Tetragonal Pb3Cd2S5 from first principles

This crystal was modelled from Pb3Hg2S5 (I4/mmm; itself made from PbS by substitution) by replacing Hg by Cd.

How was it computed?
Our DFT code relaxed the cell in HSE06, with our DFT code's soft PAW datasets, plane waves to 420 eV, Gaussian smearing of 0.02 eV. A copy was also relaxed with r2SCAN (our DFT code) and the hybrid HISS+SOC (our DFT code).

Computing times, on virtual CPUs of a shared AMD EPYC server
Method | k-points | One run
HSE06 (our DFT code) | 6×6×6 | 42 s on 8 CPUs
r2SCAN (our DFT code) | 6×6×6 | 56 s on 1 CPU
r2SCAN+rVV10 (our DFT code) | 6×6×6 | 32 s on 1 CPU
TASK (VASP) | 6×6×6 | not given
HISS+SOC (our DFT code) | 4×4×4 | 2.8 min on 8 CPUs
One run is the wall time to compute the 10-atom cell from scratch, at fixed geometry with those k-points, plus any analysis of its bands, orbitals and charges, which differs between methods. Semilocal runs correct the energies, forces and stresses of HISS+SOC (our DFT code) for a coarse k-mesh, and a single run's time leaves them out.

A machine-learned potential finds that this structure, once disturbed, distorts and gains at least 10 meV per atom. The formation energy's elemental references include the S8 molecule. HISS is a doubly range-separated hybrid on PBE, with exact exchange only at middle range.

Where are the atoms?
Tetragonal, I4/mmm (No. 139), with a = 4.140 Å, c = 28.328 Å
S 4e (0, 0, 0.2939), 4e (0, 0, 0.1091), 2b (0, 0, 1/2)
Cd 4e (0, 0, 0.2032)
Pb 4e (0, 0, 0.3934), 2a (0, 0, 0)

Cd has 6 S at 2.57 to 2.93 Å; Pb has 6 S at 2.82 to 3.09 Å.

What is known of its stability?
At 0 K, PBEsol in our DFT code finds it unstable, with imaginary vibration at the zone centre (down to 62i cm⁻¹).

What does the calculation predict?
Property | HSE06 | r2SCAN | HISS+SOC
Band gap (eV) | 1.17 | 0.83 | 0.82
Formation energy (eV/atom) | −0.571 | −0.679 | n/a
Volume per atom (Å³) | 24.28 | 24.31 | 23.92
Harmonic-mean electron mass (m_e) | n/a | 0.268 | 0.212
Harmonic-mean hole mass (m_e) | 0.26 | 0.26 | 0.20

Local-orbital LDA in the program CP2K disagrees on the band gap, giving 0.08 eV. PBEsol in our DFT code disagrees on the band gap, giving 0.41 eV.